Relaxed structures: Ni6ZnPb

In Ni6ZnPb, every Pb atom was replaced by Cd or In. Each began in the structure of Ni6ZnPb, and the atoms and the lattice relaxed within its symmetry.

Ni6ZnCd (P-6m2), spin-polarized, relaxed in r2SCAN (VASP):
{"group": "P-6m2", "cell": {"a": 5.157, "c": 4.136}, "sites": [["Cd", "1d", "1/3", "2/3", 0.5], ["Ni", "3j", 0.5105, 0.021, 0], ["Ni", "3k", 0.3387, 0.1694, 0.5], ["Zn", "1a", 0, 0, 0]]}

Ni6ZnCd (P-6m2), spin-polarized, relaxed in PBEsol (VASP):
{"group": "P-6m2", "cell": {"a": 5.124, "c": 4.121}, "sites": [["Cd", "1d", "1/3", "2/3", 0.5], ["Ni", "3j", 0.5098, 0.0196, 0], ["Ni", "3k", 0.3382, 0.1691, 0.5], ["Zn", "1a", 0, 0, 0]]}

Ni6ZnIn (P-6m2), spin-polarized, relaxed in PBEsol (VASP):
{"group": "P-6m2", "cell": {"a": 5.143, "c": 4.108}, "sites": [["In", "1d", "1/3", "2/3", 0.5], ["Ni", "3j", 0.5098, 0.0197, 0], ["Ni", "3k", 0.3381, 0.169, 0.5], ["Zn", "1a", 0, 0, 0]]}
